Relaxed structures: Ga3Al4P2As5

In Ga3Al4P2As5, one As atom in 15 (site 1 of 5) was replaced by Se or Te. All runs used one cell of 42 atoms, in which the atoms and the lattice relaxed.

Ga3Al4P2As5 (R3m), relaxed in HSE06:
{"group": "R3m", "cell": {"a": 3.975, "c": 68.166}, "sites": [["Al", "3a", 0, 0, 0.0019], ["Al", "3a", 0, 0, 0.2868], ["Al", "3a", 0, 0, 0.5718], ["Al", "3a", 0, 0, 0.7143], ["As", "3a", 0, 0, 0.1057], ["As", "3a", 0, 0, 0.2508], ["As", "3a", 0, 0, 0.5357], ["As", "3a", 0, 0, 0.8207], ["As", "3a", 0, 0, 0.9658], ["Ga", "3a", 0, 0, 0.1417], ["Ga", "3a", 0, 0, 0.4267], ["Ga", "3a", 0, 0, 0.8567], ["P", "3a", 0, 0, 0.3918], ["P", "3a", 0, 0, 0.6795]]}

Se substituting for As (site 1 of 5) in Ga3Al4P2As5 (R3m), 1 in 15, relaxed in r2SCAN:
42
Lattice="5.9757 -3.4501 -0.0089 5.9725 3.4446 -0.0045 -2.0175 1.1648 22.6948" pbc="T T T"
As -0.002 0.001 2.329
As 3.981 -0.001 2.325
As 7.963 -0.003 2.319
Al 3.984 -2.3 3.149
Al 5.974 1.146 3.15
Al 1.991 1.148 3.154
As 3.983 -2.3 5.612
As 1.99 1.149 5.617
As 5.973 1.147 5.613
Al 5.975 -1.152 6.435
Al 1.992 -1.15 6.439
Al 3.982 2.296 6.439
As 1.985 -1.145 8.907
As 5.967 -1.148 8.902
As 3.974 2.301 8.907
Ga 3.979 0.001 9.731
Ga 7.96 0 9.726
Ga 5.968 3.446 9.731
As -0.015 0.021 12.206
As 3.958 0.001 12.201
As 7.962 -0.002 12.196
Ga 5.961 1.153 12.93
Ga 3.97 -2.292 13.013
Ga 1.977 1.156 13.017
As 3.959 -2.285 15.471
As 1.965 1.163 15.475
Se 5.948 1.161 15.497
Ga 5.95 -1.219 16.383
Ga 2.038 -1.095 16.388
Ga 3.886 2.352 16.389
P 5.948 -1.128 18.726
P 3.962 2.308 18.732
P 7.931 2.305 18.726
Al -0.025 0.02 19.468
Al 3.953 0.009 19.464
Al 7.945 0.008 19.46
P -0.028 0.017 21.831
P 3.954 0.014 21.827
P 7.938 0.012 21.823
Al 3.957 -2.285 22.559
Al 1.964 1.164 22.563
Al 5.947 1.162 22.556

Se substituting for As (site 1 of 5) in Ga3Al4P2As5 (R3m), 1 in 15, relaxed in PBEsol:
42
Lattice="5.968 -3.4456 -0.0089 5.9647 3.44 -0.0044 -2.0147 1.1632 22.6661" pbc="T T T"
As -0.002 0.001 2.32
As 3.975 0 2.315
As 7.953 -0.002 2.308
Al 3.978 -2.297 3.141
Al 1.988 1.147 3.146
Al 5.966 1.145 3.142
As 3.977 -2.296 5.602
As 1.987 1.148 5.607
As 5.965 1.145 5.604
Al 5.966 -1.151 6.428
Al 1.989 -1.148 6.432
Al 3.975 2.294 6.433
As 1.981 -1.142 8.899
As 5.957 -1.146 8.895
As 3.966 2.299 8.899
Ga 3.973 0.003 9.721
Ga 7.946 0.001 9.716
Ga 5.958 3.442 9.721
As -0.015 0.021 12.191
As 3.952 0.001 12.187
As 7.951 -0.001 12.182
Ga 5.953 1.152 12.925
Ga 3.965 -2.289 12.999
Ga 1.974 1.155 13.004
As 3.954 -2.283 15.452
As 1.964 1.161 15.457
Se 5.941 1.159 15.482
Ga 5.943 -1.214 16.368
Ga 2.033 -1.096 16.372
Ga 3.886 2.345 16.373
P 5.943 -1.126 18.707
P 3.961 2.302 18.712
P 7.921 2.3 18.707
Al -0.022 0.021 19.443
Al 3.949 0.007 19.438
Al 7.939 0.005 19.434
P -0.027 0.017 21.802
P 3.949 0.013 21.798
P 7.929 0.011 21.794
Al 3.953 -2.282 22.522
Al 1.963 1.161 22.526
Al 5.94 1.16 22.518

Se substituting for As (site 1 of 5) in Ga3Al4P2As5 (R3m), 1 in 15, relaxed in HSE06:
42
Lattice="5.9756 -3.45 -0.0023 5.979 3.4558 -0.0011 -1.9985 1.1538 22.7216" pbc="T T T"
As -0.002 0.001 2.328
As 3.983 0.003 2.327
As 7.968 0.005 2.324
Al 3.981 -2.299 3.153
Al 1.991 1.154 3.154
Al 5.976 1.155 3.153
As 3.981 -2.299 5.618
As 1.991 1.153 5.619
As 5.976 1.155 5.618
Al 1.989 -1.148 6.442
Al 5.974 -1.147 6.441
Al 3.983 2.306 6.441
As 1.989 -1.148 8.911
As 5.974 -1.147 8.91
As 3.983 2.306 8.911
Ga 3.982 0.005 9.742
Ga 7.965 0.006 9.74
Ga 5.975 3.457 9.742
As -0.003 0.014 12.222
As 3.971 -0.002 12.22
As 7.978 -0.001 12.219
Ga 3.98 -2.298 13.04
Ga 1.989 1.154 13.041
Ga 5.974 1.156 12.958
As 1.99 1.155 15.502
Se 5.975 1.156 15.523
As 9.958 1.157 15.5
Ga 5.971 -1.224 16.417
Ga 2.055 -1.107 16.419
Ga 3.915 2.345 16.42
P 5.973 -1.136 18.767
P 3.99 2.302 18.769
P 7.959 2.303 18.767
Al -0.005 0.01 19.502
Al 3.974 0.001 19.501
Al 7.97 0.004 19.5
P -0.005 0.004 21.862
P 3.979 0.004 21.861
P 7.965 0.006 21.86
Al 3.977 -2.296 22.589
Al 1.987 1.156 22.59
Al 5.971 1.158 22.586

Te substituting for As (site 1 of 5) in Ga3Al4P2As5 (R3m), 1 in 15, relaxed in r2SCAN:
42
Lattice="5.9962 -3.4619 -0.0117 5.9926 3.4557 -0.0058 -2.0322 1.1733 22.7873" pbc="T T T"
As -0.003 0.003 2.345
As 3.992 0 2.339
As 7.99 -0.002 2.338
Al 3.997 -2.307 3.162
Al 1.997 1.152 3.168
Al 5.992 1.151 3.159
As 3.997 -2.307 5.627
As 1.997 1.152 5.633
As 5.993 1.15 5.621
Al 5.996 -1.154 6.442
Al 3.997 2.303 6.448
Al 7.99 2.3 6.442
As 5.988 -1.144 8.909
As 3.994 2.304 8.915
As 7.977 2.302 8.909
Ga -0.005 0.016 9.737
Ga 3.98 -0.006 9.731
Ga 7.999 -0.008 9.725
As -0.015 0.039 12.212
As 3.955 -0.008 12.206
As 8.004 -0.011 12.2
Ga 5.982 1.157 12.841
Ga 3.985 -2.3 13.051
Ga 1.984 1.159 13.057
As 3.963 -2.288 15.533
As 1.963 1.172 15.539
Te 5.958 1.17 15.54
Ga 5.961 -1.321 16.505
Ga 2.125 -1.042 16.511
Ga 3.801 2.416 16.513
P 5.958 -1.141 18.845
P 1.967 -1.13 18.851
P 3.953 2.328 18.852
Al -0.035 0.021 19.583
Al 3.961 0.018 19.577
Al 7.958 0.016 19.571
P 3.961 0.022 21.94
P 7.952 0.019 21.934
P 5.955 3.474 21.94
Al 3.961 -2.287 22.662
Al 1.961 1.173 22.668
Al 5.958 1.171 22.668

Te substituting for As (site 1 of 5) in Ga3Al4P2As5 (R3m), 1 in 15, relaxed in PBEsol:
42
Lattice="5.9879 -3.4571 -0.011 5.9843 3.4508 -0.0055 -2.0274 1.1705 22.7516" pbc="T T T"
As -0.004 0.003 2.335
As 3.986 0 2.329
As 7.979 -0.003 2.329
Al 5.983 1.149 3.15
Al 3.991 -2.304 3.154
Al 1.993 1.15 3.16
As 3.991 -2.303 5.617
As 5.983 1.15 5.61
As 1.993 1.151 5.623
Al 5.986 -1.151 6.434
Al 3.99 2.3 6.44
Al 7.977 2.297 6.434
As 5.977 -1.139 8.9
As 3.987 2.302 8.906
As 7.962 2.3 8.9
Ga -0.008 0.017 9.723
Ga 3.972 -0.004 9.717
Ga 7.985 -0.006 9.713
As -0.017 0.042 12.194
As 3.946 -0.009 12.188
As 7.993 -0.011 12.184
Ga 5.971 1.156 12.824
Ga 3.978 -2.296 13.035
Ga 1.98 1.158 13.04
As 3.962 -2.287 15.51
As 1.964 1.168 15.516
Te 5.955 1.166 15.517
Ga 5.957 -1.319 16.487
Ga 2.124 -1.044 16.492
Ga 3.804 2.408 16.492
P 1.968 -1.132 18.826
P 5.955 -1.14 18.821
P 3.955 2.321 18.826
Al 3.96 0.014 19.546
Al 7.953 0.012 19.54
Al -0.03 0.019 19.551
P 3.96 0.019 21.905
P 7.945 0.017 21.899
P 5.95 3.467 21.905
Al 3.959 -2.286 22.618
Al 1.962 1.169 22.624
Al 5.953 1.167 22.625
